Crystal record: Gd3Fe4Ge4 (Immm)

The starting structure is that of Er3Fe4Ge4 (Immm), with Er replaced by Gd.

Method
VASP relaxed the atoms and the lattice in PBE+U, with PBE PAW potentials (Fe_pv, Ge_d, Gd), a 520 eV cutoff, Gaussian smearing of 0.1 eV, U = 6 eV on Gd f and 6×6×6 k-points along the computed cell's own vectors. The spins are collinear and spin–orbit coupling is left out, so no moment has an orbital part. An atom's moment is the part within a sphere round it, so the atoms' moments needn't add up to the cell's. In a test, such moments on V to Ni lay typically 0.2 to 0.4 μB from measured ordered moments. In a test, a search of spin orders like the one below ended with antiparallel spins for three in four known antiferromagnets, and with parallel ones for seven in eight ferromagnets.

Computing times, on virtual CPUs of a shared Intel Xeon server
Method | k-points | Work | Runs | Total CPU time
PBE+U (VASP) | 6×6×6 | 1 cell of 11 atoms, relaxed | 6 | 110 h
A total includes any relaxation, mostly from another method's geometry, and further runs for band edges, spin states, other properties or references, whose cells and meshes can differ.

The PBE+U formation energy is against the pure elements, each relaxed by the same method, and has no fitted corrections. In a test on known compounds, such values lay typically 0.05 eV per atom from measured enthalpies, and over 0.18 in one case of ten. It doesn't show whether the crystal is stable against other compounds.

Results
Property | Method and value
Net spin moment of the 11-atom cell | PBE+U gives 13.27 μB
Formation energy | PBE+U gives −0.442 eV/atom
Volume | PBE+U gives 17.88 Å³ per atom

In PBE+U the state given has antiparallel spins that don't cancel, and no gap or one of under 0.1 eV. Its spins started with sizes of 3 μB on Fe and 7 μB on Gd. The crystal was first relaxed from a start with the spin of Gd opposed to those of the 3d metals, and two other patterns of signs were then tried at that geometry. The first state is the one given. The nearest other had parallel spins, with a net moment of 30.25 μB for this cell, and lay 28 meV per atom of Fe or Gd above it. An order that wasn't tried may lie lower. The relaxation kept the symmetry of the atoms and their starting spins. Any distortions of under 0.02 Å were then averaged out.

Structure
The crystal is orthorhombic (Immm). Its 11-atom cell in fractional coordinates:
a, b, c = 4.261, 6.713, 7.942 Å; α, β, γ = 115°, 105.56°, 90°
Fe 0.3279 0.505 0.6558
Fe 0.3279 0.1508 0.6558
Fe 0.6721 0.8492 0.3442
Fe 0.6721 0.495 0.3442
Ge 0.2203 0.7203 0.4406
Ge 0.7797 0.2797 0.5594
Ge 0.5 0.1942 0
Ge 0.5 0.8058 0
Gd 0 0.5 0
Gd 0.1296 0.1296 0.2591
Gd 0.8704 0.8704 0.7409

Spin moments in μB, in the same order of atoms:
PBE+U: −2.19 −2.19 −2.19 −2.19 0.04 0.04 −0.02 −0.02 6.95 6.97 6.97